Relaxed structures: HfSe2

In strained HfSe2, one Se atom in 18 was replaced by As or Sb. All runs used one cell of 27 atoms, in which the atoms and the lattice normal to the strained plane relaxed.

HfSe2 (P-3m1), under -1% of biaxial strain in the (0001) plane, relaxed in PBE+D3(BJ) (GPAW):
{"group": "P-3m1", "cell": {"a": 3.678, "c": 6.157}, "sites": [["Hf", "1a", 0, 0, 0], ["Se", "2d", "1/3", "2/3", 0.2605]]}

As substituting for Se in HfSe2 (P-3m1), under -1% of biaxial strain in the (0001) plane, 1 in 18, relaxed in PBE+D3(BJ) (GPAW):
{"group": "R3m", "cell": {"a": 11.034, "c": 18.295}, "sites": [["As", "3a", 0, 0, 0.3544], ["Hf", "9b", 0.2184, 0.1092, 0.443], ["Hf", "9b", 0.2221, 0.4441, 0.4446], ["Hf", "9b", 0.2221, 0.111, 0.1117], ["Se", "3a", 0, 0, 0.0239], ["Se", "3a", 0, 0, 0.6903], ["Se", "9b", 0.1099, 0.555, 0.1991], ["Se", "9b", 0.1107, 0.5553, 0.8659], ["Se", "9b", 0.1111, 0.2222, 0.8658], ["Se", "18c", 0.0004, 0.3343, 0.3568]]}

Sb substituting for Se in HfSe2 (P-3m1), under -1% of biaxial strain in the (0001) plane, 1 in 18, relaxed in PBE+D3(BJ) (GPAW):
{"group": "R3m", "cell": {"a": 11.034, "c": 18.49}, "sites": [["Hf", "9b", 0.2211, 0.4423, 0.114], ["Hf", "9b", 0.2215, 0.1108, 0.7787], ["Hf", "9b", 0.2219, 0.4437, 0.7765], ["Sb", "3a", 0, 0, 0.3421], ["Se", "3a", 0, 0, 0.0238], ["Se", "3a", 0, 0, 0.6914], ["Se", "9b", 0.1095, 0.2191, 0.1985], ["Se", "9b", 0.1099, 0.5549, 0.5319], ["Se", "9b", 0.1102, 0.5551, 0.1992], ["Se", "18c", 0.0004, 0.3349, 0.0244]]}
